Relaxed structures: Si3CSn2

In Si3CSn2, one Si atom in 12 (next to 1 Si and 3 Sn) was replaced by Co, In or Bi. All runs used one cell of 24 atoms, in which the atoms and the lattice relaxed.

Si3CSn2 (P3m1), relaxed in r2SCAN (VASP):
{"group": "P3m1", "cell": {"a": 3.877, "c": 9.647}, "sites": [["C", "1c", "2/3", "1/3", 0.0526], ["Si", "1a", 0, 0, 0.5301], ["Si", "1a", 0, 0, 0.772], ["Si", "1c", "2/3", "1/3", 0.8557], ["Sn", "1b", "1/3", "2/3", 0.1229], ["Sn", "1b", "1/3", "2/3", 0.4167]]}

Co substituting for Si (next to 1 Si and 3 Sn) in Si3CSn2 (P3m1), 1 in 12, relaxed in r2SCAN (VASP):
{"group": "P3m1", "cell": {"a": 7.576, "c": 9.836}, "sites": [["C", "1c", "2/3", "1/3", 0.0471], ["C", "3d", 0.1678, 0.3356, 0.0518], ["Co", "1a", 0, 0, 0.5439], ["Si", "1a", 0, 0, 0.7717], ["Si", "1c", "2/3", "1/3", 0.8547], ["Si", "3d", 0.0021, 0.501, 0.7709], ["Si", "3d", 0.1648, 0.3296, 0.8582], ["Si", "3d", 0.5028, 0.0056, 0.5342], ["Sn", "1b", "1/3", "2/3", 0.1243], ["Sn", "1b", "1/3", "2/3", 0.4151], ["Sn", "3d", 0.3088, 0.1544, 0.411], ["Sn", "3d", 0.3352, 0.1676, 0.1215]]}

Co substituting for Si (next to 1 Si and 3 Sn) in Si3CSn2 (P3m1), 1 in 12, relaxed in PBEsol (VASP):
{"group": "P3m1", "cell": {"a": 7.51, "c": 9.871}, "sites": [["C", "1c", "2/3", "1/3", 0.0474], ["C", "3d", 0.1681, 0.3362, 0.0525], ["Co", "1a", 0, 0, 0.5448], ["Si", "1a", 0, 0, 0.7698], ["Si", "1c", "2/3", "1/3", 0.8556], ["Si", "3d", 0.0029, 0.5014, 0.7713], ["Si", "3d", 0.1642, 0.3285, 0.8598], ["Si", "3d", 0.5048, 0.0095, 0.5358], ["Sn", "1b", "1/3", "2/3", 0.1249], ["Sn", "1b", "1/3", "2/3", 0.4146], ["Sn", "3d", 0.3049, 0.1524, 0.4077], ["Sn", "3d", 0.3353, 0.1676, 0.1205]]}

In substituting for Si (next to 1 Si and 3 Sn) in Si3CSn2 (P3m1), 1 in 12, relaxed in r2SCAN (VASP):
{"group": "P3m1", "cell": {"a": 7.729, "c": 9.86}, "sites": [["C", "1c", "2/3", "1/3", 0.0439], ["C", "3d", 0.1698, 0.3396, 0.0546], ["In", "1a", 0, 0, 0.5431], ["Si", "1a", 0, 0, 0.7943], ["Si", "1c", "2/3", "1/3", 0.8517], ["Si", "3d", 0.0003, 0.5002, 0.7717], ["Si", "3d", 0.0004, 0.5002, 0.5326], ["Si", "3d", 0.1683, 0.3366, 0.8616], ["Sn", "1b", "1/3", "2/3", 0.1276], ["Sn", "1b", "1/3", "2/3", 0.4171], ["Sn", "3d", 0.3375, 0.1687, 0.1164], ["Sn", "3d", 0.349, 0.1745, 0.4039]]}

In substituting for Si (next to 1 Si and 3 Sn) in Si3CSn2 (P3m1), 1 in 12, relaxed in PBEsol (VASP):
{"group": "P3m1", "cell": {"a": 7.666, "c": 9.872}, "sites": [["C", "1c", "2/3", "1/3", 0.0447], ["C", "3d", 0.17, 0.3399, 0.0558], ["In", "1a", 0, 0, 0.5442], ["Si", "1a", 0, 0, 0.7957], ["Si", "1c", "2/3", "1/3", 0.8526], ["Si", "3d", 0.0006, 0.5003, 0.7734], ["Si", "3d", 0.0023, 0.5012, 0.5352], ["Si", "3d", 0.1687, 0.3373, 0.8628], ["Sn", "1b", "1/3", "2/3", 0.1259], ["Sn", "1b", "1/3", "2/3", 0.4136], ["Sn", "3d", 0.3374, 0.1687, 0.1134], ["Sn", "3d", 0.3531, 0.1766, 0.4004]]}

Bi substituting for Si (next to 1 Si and 3 Sn) in Si3CSn2 (P3m1), 1 in 12, relaxed in r2SCAN (VASP):
24
Lattice="7.6841 0.0545 0.0157 -3.7955 6.6366 -0.072 0.0201 -0.095 9.9332" pbc="T T T"
C 3.806 2.237 0.414
C -0.044 2.257 0.49
C -1.903 5.469 0.486
C 1.887 5.535 0.47
Sn 1.872 1.108 1.089
Sn 5.702 1.142 1.182
Sn -0.004 4.426 1.214
Sn 3.822 4.446 1.18
Sn 2.762 1.684 3.709
Sn 5.534 0.801 4.077
Sn -0.094 4.219 4.076
Sn 3.96 4.651 4.107
Si 5.68 3.097 5.222
Si 2.003 3.546 5.289
Si -0.36 6.403 5.325
Bi 0.568 0.458 5.427
Si 1.908 3.194 7.626
Si 5.767 3.23 7.59
Si 0.003 6.524 7.64
Si 3.855 6.518 7.866
Si -0.03 2.094 8.527
Si 3.856 2.136 8.452
Si -1.882 5.372 8.519
Si 1.9 5.393 8.501

Bi substituting for Si (next to 1 Si and 3 Sn) in Si3CSn2 (P3m1), 1 in 12, relaxed in PBEsol (VASP):
24
Lattice="7.6304 0.06 0.0112 -3.7632 6.5131 -0.0782 0.0141 -0.1055 9.9523" pbc="T T T"
C 3.772 2.195 0.406
C -0.055 2.208 0.499
C -1.894 5.363 0.474
C 1.866 5.426 0.472
Sn 1.849 1.085 1.106
Sn 5.652 1.127 1.181
Sn -0.012 4.348 1.215
Sn 3.791 4.367 1.172
Sn 2.878 1.777 3.658
Sn 5.533 0.583 4.059
Sn -0.128 4.117 4.067
Sn 3.992 4.706 4.106
Si 5.609 2.937 5.212
Si 2.011 3.577 5.311
Si -0.471 6.296 5.34
Bi 0.637 0.679 5.526
Si 1.874 3.075 7.621
Si 5.728 3.14 7.574
Si 0.01 6.371 7.634
Si 3.804 6.336 7.845
Si 3.828 2.078 8.464
Si -1.869 5.248 8.524
Si 1.867 5.241 8.525
Si -0.049 2.007 8.561
